Relaxed structures: Hf2GaN

Films of Hf2GaN with (11-20) faces were cut to different thicknesses. Each has the bulk's composition, and bare surfaces. Indices refer to the conventional cell of the ordered crystal (R-3m). The in-plane lattice was held at the bulk's, and all atoms relaxed.

The (11-20) surface of Hf2GaN (R-3m), 4.8 Å film, relaxed in r2SCAN:
12
Lattice="7.1693 -0.0098 0 -1.4219 5.3588 0 0 0 16.1779" pbc="T T F"
Hf 2.032 1.403 6.54
Hf 3.715 3.946 6.54
N 3.585 -0.005 6.577
Ga -0.711 2.679 6.582
Ga 0 0 8.089
Hf 4.595 1.187 8.089
N 2.874 2.675 8.089
Hf 1.152 4.162 8.089
N 3.585 -0.005 9.601
Hf 2.032 1.403 9.638
Ga -0.711 2.679 9.596
Hf 3.715 3.946 9.638

The (11-20) surface of Hf2GaN (R-3m), 4.8 Å film, relaxed in PBEsol:
12
Lattice="7.1535 -0.0002 0 -1.4117 5.3204 0 0 0 16.1779" pbc="T T F"
N 3.577 0 6.571
Hf 2.027 1.395 6.561
Ga -0.706 2.66 6.595
Hf 3.715 3.925 6.561
Ga 0 0 8.089
Hf 4.572 1.192 8.089
N 2.871 2.66 8.089
Hf 1.17 4.128 8.089
N 3.577 0 9.607
Hf 2.027 1.395 9.617
Ga -0.706 2.66 9.583
Hf 3.715 3.925 9.617

The (11-20) surface of Hf2GaN (R-3m), 6.4 Å film, relaxed in r2SCAN:
16
Lattice="7.1693 -0.0098 0 -1.4219 5.3588 0 0 0 17.7669" pbc="T T F"
Hf 2.029 1.401 6.499
Hf 3.718 3.948 6.499
N 3.585 -0.005 6.598
Ga -0.711 2.679 6.664
Ga 0 0 7.862
N 2.874 2.675 8.022
Hf 4.574 1.197 8.092
Hf 1.174 4.152 8.092
N 3.585 -0.005 9.745
Hf 1.885 1.472 9.675
Hf 3.863 3.877 9.675
Ga -0.711 2.679 9.905
Ga 0 0 11.103
N 2.874 2.675 11.169
Hf 4.429 1.268 11.267
Hf 1.318 4.081 11.267

The (11-20) surface of Hf2GaN (R-3m), 6.4 Å film, relaxed in PBEsol:
16
Lattice="7.1535 -0.0002 0 -1.4117 5.3204 0 0 0 17.7669" pbc="T T F"
Hf 2.019 1.389 6.529
Hf 3.723 3.932 6.529
N 3.577 0 6.596
Ga -0.706 2.66 6.664
Ga 0 0 7.905
N 2.871 2.66 8.034
Hf 4.554 1.201 8.095
Hf 1.187 4.12 8.095
N 3.577 0 9.732
Hf 1.893 1.459 9.672
Hf 3.849 3.861 9.672
Ga -0.706 2.66 9.862
Ga 0 0 11.103
Hf 4.429 1.271 11.238
N 2.871 2.66 11.171
Hf 1.313 4.049 11.238

The (11-20) surface of Hf2GaN (R-3m), 7.9 Å film, relaxed in r2SCAN:
20
Lattice="7.1693 -0.0098 0 -1.4219 5.3588 0 0 0 19.3558" pbc="T T F"
Hf 2.003 1.397 6.526
Ga -0.711 2.679 6.484
Hf 3.744 3.952 6.526
N 3.585 -0.005 6.592
Ga 0 0 7.879
Hf 4.587 1.221 8.04
Hf 1.161 4.128 8.04
N 2.874 2.675 8.058
N 3.585 -0.005 9.678
Hf 1.901 1.451 9.678
Ga -0.711 2.679 9.678
Hf 3.847 3.899 9.678
Hf 4.587 1.221 11.315
N 2.874 2.675 11.298
Hf 1.161 4.128 11.315
Ga 0 0 11.477
N 3.585 -0.005 12.764
Hf 2.003 1.397 12.83
Hf 3.744 3.952 12.83
Ga -0.711 2.679 12.872

The (11-20) surface of Hf2GaN (R-3m), 7.9 Å film, relaxed in PBEsol:
20
Lattice="7.1535 -0.0002 0 -1.4117 5.3204 0 0 0 19.3558" pbc="T T F"
Ga -0.706 2.66 6.512
N 3.577 0 6.597
Hf 1.994 1.38 6.557
Hf 3.748 3.94 6.557
Ga 0 0 7.94
Hf 4.566 1.223 8.053
N 2.871 2.66 8.06
Hf 1.175 4.097 8.053
N 3.577 0 9.678
Hf 1.913 1.45 9.678
Ga -0.706 2.66 9.678
Hf 3.829 3.87 9.678
Hf 4.566 1.223 11.303
N 2.871 2.66 11.296
Hf 1.175 4.097 11.303
Ga 0 0 11.416
N 3.577 0 12.759
Hf 1.994 1.38 12.799
Ga -0.706 2.66 12.843
Hf 3.748 3.94 12.799

The (11-20) surface of Hf2GaN (R-3m), 9.5 Å film, relaxed in r2SCAN:
24
Lattice="7.1693 -0.0098 0 -1.4219 5.3588 0 0 0 20.9448" pbc="T T F"
Hf 2.015 1.411 6.51
Hf 3.733 3.938 6.51
N 3.585 -0.005 6.582
Ga -0.711 2.679 6.555
Ga 0 0 7.833
Hf 4.585 1.206 8.045
N 2.874 2.675 8.044
Hf 1.162 4.143 8.045
N 3.585 -0.005 9.692
Hf 1.898 1.461 9.652
Ga -0.711 2.679 9.687
Hf 3.849 3.888 9.652
Ga 0 0 11.257
Hf 4.56 1.209 11.293
N 2.874 2.675 11.253
Hf 1.187 4.14 11.293
N 3.585 -0.005 12.9
Hf 1.873 1.463 12.9
Hf 3.874 3.886 12.9
Ga -0.711 2.679 13.112
Ga 0 0 14.39
Hf 4.443 1.259 14.435
N 2.874 2.675 14.363
Hf 1.304 4.09 14.435

The (11-20) surface of Hf2GaN (R-3m), 9.5 Å film, relaxed in PBEsol:
24
Lattice="7.1535 -0.0002 0 -1.4117 5.3204 0 0 0 20.9448" pbc="T T F"
Hf 2.005 1.393 6.55
Hf 3.737 3.927 6.55
N 3.577 0 6.595
Ga -0.706 2.66 6.572
Ga 0 0 7.895
Hf 4.568 1.212 8.064
N 2.871 2.66 8.054
Hf 1.174 4.108 8.064
N 3.577 0 9.691
Hf 1.907 1.459 9.655
Ga -0.706 2.66 9.71
Hf 3.835 3.862 9.655
Ga 0 0 11.234
Hf 4.541 1.201 11.29
N 2.871 2.66 11.254
Hf 1.201 4.119 11.29
N 3.577 0 12.891
Hf 1.88 1.448 12.881
Hf 3.862 3.872 12.881
Ga -0.706 2.66 13.05
N 2.871 2.66 14.35
Ga 0 0 14.373
Hf 4.443 1.267 14.395
Hf 1.299 4.053 14.395
